Relaxed structures: TiRhZn

In TiRhZn, every Rh atom was replaced by Cu, Pt or Au. Each began in the structure of TiRhZn, and the atoms and the lattice relaxed within its symmetry.

TiRhZn (P-3m1), relaxed in TM (VASP):
{"group": "P-3m1", "cell": {"a": 4.347, "c": 5.245}, "sites": [["Rh", "2d", "1/3", "2/3", 0.6958], ["Ti", "2d", "1/3", "2/3", 0.1887], ["Zn", "1a", 0, 0, 0], ["Zn", "1b", 0, 0, 0.5]]}

TiCuZn (P63/mmc), relaxed in r2SCAN (our DFT code):
{"group": "P6_3/mmc", "cell": {"a": 4.289, "c": 5.231}, "sites": [["Cu", "2d", "1/3", "2/3", 0.75], ["Ti", "2c", "1/3", "2/3", 0.25], ["Zn", "2a", 0, 0, 0]]}

TiCuZn (P63/mmc), relaxed in PBEsol (our DFT code):
{"group": "P6_3/mmc", "cell": {"a": 4.263, "c": 5.208}, "sites": [["Cu", "2d", "1/3", "2/3", 0.75], ["Ti", "2c", "1/3", "2/3", 0.25], ["Zn", "2a", 0, 0, 0]]}

TiCuZn (P63/mmc), relaxed in TM (VASP):
{"group": "P6_3/mmc", "cell": {"a": 4.272, "c": 5.201}, "sites": [["Cu", "2d", "1/3", "2/3", 0.75], ["Ti", "2c", "1/3", "2/3", 0.25], ["Zn", "2a", 0, 0, 0]]}

TiPtZn (P-3m1), unstable to distortion according to a learned potential, relaxed in PBEsol (our DFT code):
{"group": "P-3m1", "cell": {"a": 4.393, "c": 5.375}, "sites": [["Pt", "2d", "1/3", "2/3", 0.7327], ["Ti", "2d", "1/3", "2/3", 0.2092], ["Zn", "1a", 0, 0, 0], ["Zn", "1b", 0, 0, 0.5]]}

TiPtZn (P-3m1), unstable to distortion according to a learned potential, relaxed in TM (VASP):
{"group": "P-3m1", "cell": {"a": 4.402, "c": 5.375}, "sites": [["Pt", "2d", "1/3", "2/3", 0.7296], ["Ti", "2d", "1/3", "2/3", 0.2083], ["Zn", "1a", 0, 0, 0], ["Zn", "1b", 0, 0, 0.5]]}

TiAuZn (P63/mmc), relaxed in PBEsol (our DFT code):
{"group": "P6_3/mmc", "cell": {"a": 4.481, "c": 5.445}, "sites": [["Au", "2d", "1/3", "2/3", 0.75], ["Ti", "2c", "1/3", "2/3", 0.25], ["Zn", "2a", 0, 0, 0]]}

TiAuZn (P63/mmc), relaxed in TM (VASP):
{"group": "P6_3/mmc", "cell": {"a": 4.493, "c": 5.437}, "sites": [["Au", "2d", "1/3", "2/3", 0.75], ["Ti", "2c", "1/3", "2/3", 0.25], ["Zn", "2a", 0, 0, 0]]}

TiAuZn (P-3m1), held on the lattice of TiRhZn, relaxed in r2SCAN (our DFT code):
{"group": "P-3m1", "cell": {"a": 4.36, "c": 5.253}, "sites": [["Au", "2d", "1/3", "2/3", 0.75], ["Ti", "2d", "1/3", "2/3", 0.2501], ["Zn", "1a", 0, 0, 0], ["Zn", "1b", 0, 0, 0.5]]}

TiAuZn (P-3m1), held on the lattice of TiRhZn, relaxed in PBEsol (our DFT code):
{"group": "P-3m1", "cell": {"a": 4.338, "c": 5.217}, "sites": [["Au", "2d", "1/3", "2/3", 0.7499], ["Ti", "2d", "1/3", "2/3", 0.2499], ["Zn", "1a", 0, 0, 0], ["Zn", "1b", 0, 0, 0.5]]}

TiAuZn (P-3m1), held on the lattice of TiRhZn, relaxed in TM (VASP):
{"group": "P-3m1", "cell": {"a": 4.347, "c": 5.245}, "sites": [["Au", "2d", "1/3", "2/3", 0.7499], ["Ti", "2d", "1/3", "2/3", 0.2499], ["Zn", "1a", 0, 0, 0], ["Zn", "1b", 0, 0, 0.5]]}
